Computed properties of Sn3Pb3S2Te4 (Pm)

This crystal was modelled from Sn3Ge3S2Te4 (Pm; itself made from GeTe by substitution) by replacing Ge by Pb.

How was it computed?
Structure relaxed by PBEsol in the program VASP. Relaxed separately: the machine-learned potential MACE-MPA-0.

Computing times, on virtual CPUs of a shared AMD EPYC server
Method | k-points | One run
PBEsol (VASP) | 4×8×3 | not given
r2SCAN (GPAW) | 4×8×3 | 17 min on 8 CPUs
MACE-MPA-0 | n/a | under 1 s on 1 CPU
One run is the wall time to compute the 12-atom cell from scratch, at fixed geometry with those k-points, plus any analysis of its bands, orbitals and charges, which differs between methods.

The formation energy's elemental references include the S8 molecule.

Where are the atoms?
data_Sn3Pb3S2Te4
_symmetry_space_group_name_H-M 'Pm'
_symmetry_Int_Tables_number 6
_cell_length_a 7.564
_cell_length_b 4.378
_cell_length_c 10.77
_cell_angle_alpha 90
_cell_angle_beta 90.31
_cell_angle_gamma 90
loop_
_atom_site_label
_atom_site_fract_x
_atom_site_fract_y
_atom_site_fract_z
S1 0.363 0 0.8255
S2 0.5086 0.5 0.4985
Pb1 0.4949 0.5 0.9877
Pb2 0.2092 0.5 0.6789
Pb3 0.8246 0.5 0.3483
Sn1 0.021 0 0.0069
Sn2 0.6539 0 0.6708
Sn3 0.3609 0 0.3598
Te1 0.0204 0 0.5088
Te2 0.6842 0 0.1542
Te3 0.847 0.5 0.8233
Te4 0.1803 0.5 0.1794

What does the calculation predict?
Method | Formation energy (eV/atom) | Volume per atom (Å³) | Bulk modulus (GPa)
PBEsol | −0.366 | 29.72 | n/a
MACE-MPA-0 | −0.389 | 31.90 | 31

It has no band gap in PBEsol.

What is known of its stability?
At 0 K, MACE-MPA-0 finds no imaginary vibration in a supercell of 24 atoms.